Relaxed structures: TiO2

Films of TiO2 with (10-11) faces were cut to different thicknesses. Each has the bulk's composition, and bare surfaces. The in-plane lattice was held at the bulk's, and all atoms relaxed.

The (10-11) surface of TiO2 (P3121), 3.9 Å film, relaxed in PBEsol (VASP):
9
Lattice="5.7121 0 0 -2.856 7.9891 0 0 0 15.9556" pbc="T T F"
O 0.038 3.279 6.976
O -1.308 6.132 6.976
O 3.649 0.711 7.576
Ti -0.635 1.859 7.978
Ti -0.634 4.705 7.978
Ti -0.635 7.551 7.978
O 0.793 0.711 8.379
O 4.404 3.279 8.979
O 0.038 6.132 8.979

The (10-11) surface of TiO2 (P3121), 7.8 Å film, relaxed in PBEsol (VASP):
18
Lattice="5.7121 0 0 -2.856 7.9891 0 0 0 19.8401" pbc="T T F"
O -0.336 3.148 7.314
O 0.151 0.474 7.967
O 3 1.107 7.95
O -0.754 6.158 8.2
Ti 4.62 1.764 8.366
Ti -0.138 4.458 8.526
Ti -1.112 7.904 8.593
O 1.449 4.47 9.447
O -1.169 3.398 9.608
O 4.543 1.087 10.232
O 1.449 0.015 10.393
Ti 1.744 4.57 11.247
Ti 5.574 0.027 11.314
Ti 4.62 2.721 11.474
O 2.102 6.315 11.641
O 3 3.378 11.89
O 0.151 4.011 11.873
O -0.336 1.337 12.526
